Relaxed structures: Co3Pt2Cu3

Shear strain was applied to Co3Pt2Cu3 between [001] and [110]. The strain is the decrease of the right angle between them, in hundredths of a radian. Only the atoms relaxed in the strained cells.

Co3Pt2Cu3 (P4mm), +1.8% shear strain between [001] and [110], spin-polarized, relaxed in PBEsol (VASP):
{"group": "Cm", "cell": {"a": 5.155, "b": 5.155, "c": 7.265, "beta": 91.03}, "sites": [["Co", "2a", 0.4981, 0, 0.0204], ["Co", "4b", 0.2511, 0.2496, 0.2427], ["Cu", "2a", 0.0012, 0.5, 0.4964], ["Cu", "4b", 0.2496, 0.2496, 0.7509], ["Pt", "2a", 0.001, 0, 0.4943], ["Pt", "2a", 0.4983, 0.5, 0.0018]]}

Co3Pt2Cu3 (P4mm), +3.6% shear strain between [001] and [110], spin-polarized, relaxed in PBEsol (VASP):
{"group": "Cm", "cell": {"a": 5.156, "b": 5.155, "c": 7.266, "beta": 92.06}, "sites": [["Co", "2a", 0.0038, 0.5, 0.9795], ["Co", "4b", 0.2478, 0.2508, 0.7574], ["Cu", "2a", 0.4975, 0, 0.5036], ["Cu", "4b", 0.2508, 0.2509, 0.2491], ["Pt", "2a", 0.0036, 0, 0.9981], ["Pt", "2a", 0.498, 0.5, 0.5059]]}

Co3Pt2Cu3 (P4mm), +5.4% shear strain between [001] and [110], spin-polarized, relaxed in PBEsol (VASP):
{"group": "Cm", "cell": {"a": 5.157, "b": 5.155, "c": 7.267, "beta": 93.09}, "sites": [["Co", "2a", 0.0057, 0.5, 0.9792], ["Co", "4b", 0.2467, 0.2512, 0.7575], ["Cu", "2a", 0.4962, 0, 0.5037], ["Cu", "4b", 0.2512, 0.2513, 0.2491], ["Pt", "2a", 0.0055, 0, 0.9979], ["Pt", "2a", 0.4968, 0.5, 0.5061]]}
